LuScP2O8 (I-4m2)

This crystal was built from LuPO4 (I41/amd) by replacing 50% of the Lu by Sc in an ordered pattern.

VASP relaxed the cell in PBEsol, with PBE PAW potentials (O, P, Sc_sv, Lu), a 520 eV cutoff, Gaussian smearing of 0.02 eV. That geometry also served for the hybrid HSEsol (VASP). A copy was also relaxed with the machine-learned potential PET-OMAD-S.

Computing times, on virtual CPUs of a shared server
Method | k-points | One run
PBEsol (VASP) | 6×6×6 | 3.7 min on 1 CPU
mBJ (VASP) | 6×6×6 | 5.7 min on 2 CPUs
HSEsol (VASP) | 3×3×3 | 9.2 min on 6 CPUs
PET-OMAD-S | n/a | under 1 s on 1 CPU
One run is the wall time to compute the 12-atom cell from scratch, at fixed geometry with those k-points, plus any analysis of its bands, orbitals and charges, which differs between methods.

The formation energy's elemental references include orthorhombic P. The thermal expansion is from quasi-harmonic theory to first order, for the perfect crystal. Against 85 measured crystals, PBEsol's mean coefficient was typically 8% off in insulators and 12% in metals, mostly too low, and one time in ten a quarter off or more. The phonons were computed in supercells, with k-meshes of their own. The learned potential's expansion is only a rough guide: typically 10% off PBEsol's, and at times a third or more.

The crystal is tetragonal, I-4m2 (No. 119), with a = 6.702 Å, c = 5.864 Å. Its sites are O 8i (0, 0.324, 0.081), 8i (0.181, 0, 0.336); P 2b (0, 0, 1/2), 2c (0, 1/2, 1/4); Sc 2d (1/2, 0, 1/4); Lu 2a (0, 0, 0).

Band gap (eV): PBEsol gives 4.46, HSEsol gives 6.51
Formation energy (eV/atom): PBEsol gives −3.055
Volume per atom (Å³): PBEsol gives 10.97, PET-OMAD-S gives 11.00
Mean linear thermal expansion coefficient at 300 K (10⁻⁶/K): PBEsol gives 5.11, PET-OMAD-S gives 9.61

In PBEsol the gap is indirect; the valence edge is mainly O p; the conduction edge is mainly Sc d.

At 0 K, PBEsol finds no imaginary vibration at the zone centre. Its PBEsol energy of mixing from LuPO4 and ScPO4 in the I41/amd structure is +10 meV/atom.